Relaxed structures: AgAlS2

In AgAlS2, every Al atom was replaced by Ga or Y. Each began in the structure of AgAlS2, and the atoms and the lattice relaxed within its symmetry.

AgAlS2 (R3m), unstable to distortion according to a learned potential, relaxed in HSE06 (VASP):
{"group": "R3m", "cell": {"a": 3.52, "c": 20.648}, "sites": [["Ag", "3a", 0, 0, 0.0002], ["Al", "3a", 0, 0, 0.1563], ["S", "3a", 0, 0, 0.4229], ["S", "3a", 0, 0, 0.8829]]}

AgAlS2 (R3m), unstable to distortion according to a learned potential, relaxed in LDA (GPAW):
{"group": "R3m", "cell": {"a": 3.474, "c": 20.093}, "sites": [["Ag", "3a", 0, 0, 0.9987], ["Al", "3a", 0, 0, 0.8438], ["S", "3a", 0, 0, 0.1156], ["S", "3a", 0, 0, 0.5796]]}

AgAlS2 (R3m), unstable to distortion according to a learned potential, relaxed in SCAN (VASP):
{"group": "R3m", "cell": {"a": 3.509, "c": 20.565}, "sites": [["Ag", "3a", 0, 0, 0.9999], ["Al", "3a", 0, 0, 0.1564], ["S", "3a", 0, 0, 0.4226], ["S", "3a", 0, 0, 0.8834]]}

AgGaS2 (R3m), unstable to distortion according to a learned potential, relaxed in HSE06 (VASP):
{"group": "R3m", "cell": {"a": 3.579, "c": 20.697}, "sites": [["Ag", "3a", 0, 0, 0.9991], ["Ga", "3a", 0, 0, 0.8433], ["S", "3a", 0, 0, 0.1163], ["S", "3a", 0, 0, 0.579]]}

AgGaS2 (R3m), unstable to distortion according to a learned potential, relaxed in LDA (GPAW):
{"group": "R3m", "cell": {"a": 3.533, "c": 20.126}, "sites": [["Ag", "3a", 0, 0, 0.9981], ["Ga", "3a", 0, 0, 0.8434], ["S", "3a", 0, 0, 0.1144], ["S", "3a", 0, 0, 0.5818]]}

AgYS2 (R3m), unstable to distortion according to a learned potential, relaxed in HSE06 (VASP):
{"group": "R3m", "cell": {"a": 3.97, "c": 20.895}, "sites": [["Ag", "3a", 0, 0, 0.9936], ["S", "3a", 0, 0, 0.1111], ["S", "3a", 0, 0, 0.5887], ["Y", "3a", 0, 0, 0.8442]]}

AgYS2 (R3m), unstable to distortion according to a learned potential, relaxed in PBEsol (VASP):
{"group": "R3m", "cell": {"a": 3.919, "c": 20.474}, "sites": [["Ag", "3a", 0, 0, 0.0079], ["S", "3a", 0, 0, 0.4085], ["S", "3a", 0, 0, 0.8904], ["Y", "3a", 0, 0, 0.1556]]}

AgYS2 (R3m), unstable to distortion according to a learned potential, relaxed in r2SCAN (VASP):
{"group": "R3m", "cell": {"a": 3.967, "c": 20.832}, "sites": [["Ag", "3a", 0, 0, 0.9933], ["S", "3a", 0, 0, 0.1105], ["S", "3a", 0, 0, 0.5897], ["Y", "3a", 0, 0, 0.8443]]}

AgYS2 (R3m), unstable to distortion according to a learned potential, relaxed in LDA (GPAW):
{"group": "R3m", "cell": {"a": 3.878, "c": 20.208}, "sites": [["Ag", "3a", 0, 0, 0.0084], ["S", "3a", 0, 0, 0.4076], ["S", "3a", 0, 0, 0.8908], ["Y", "3a", 0, 0, 0.1555]]}

AgYS2 (R3m), unstable to distortion according to a learned potential, relaxed in SCAN (VASP):
{"group": "R3m", "cell": {"a": 3.961, "c": 20.73}, "sites": [["Ag", "3a", 0, 0, 0.0071], ["S", "3a", 0, 0, 0.4097], ["S", "3a", 0, 0, 0.8898], ["Y", "3a", 0, 0, 0.1556]]}

AgGaS2 (R3m), held on the lattice of AgAlS2, relaxed in HSE06 (VASP):
{"group": "R3m", "cell": {"a": 3.52, "c": 20.649}, "sites": [["Ag", "3a", 0, 0, 0.0005], ["Ga", "3a", 0, 0, 0.1567], ["S", "3a", 0, 0, 0.4208], ["S", "3a", 0, 0, 0.8843]]}

AgGaS2 (R3m), held on the lattice of AgAlS2, relaxed in PBEsol (VASP):
{"group": "R3m", "cell": {"a": 3.501, "c": 20.325}, "sites": [["Ag", "3a", 0, 0, 0.0012], ["Ga", "3a", 0, 0, 0.1567], ["S", "3a", 0, 0, 0.419], ["S", "3a", 0, 0, 0.8854]]}

AgGaS2 (R3m), held on the lattice of AgAlS2, relaxed in r2SCAN (VASP):
{"group": "R3m", "cell": {"a": 3.513, "c": 20.652}, "sites": [["Ag", "3a", 0, 0, 0.9998], ["Ga", "3a", 0, 0, 0.8432], ["S", "3a", 0, 0, 0.1151], ["S", "3a", 0, 0, 0.5796]]}

AgGaS2 (R3m), held on the lattice of AgAlS2, relaxed in LDA (GPAW):
{"group": "R3m", "cell": {"a": 3.474, "c": 20.092}, "sites": [["Ag", "3a", 0, 0, 0.9985], ["Ga", "3a", 0, 0, 0.8434], ["S", "3a", 0, 0, 0.1139], ["S", "3a", 0, 0, 0.5819]]}
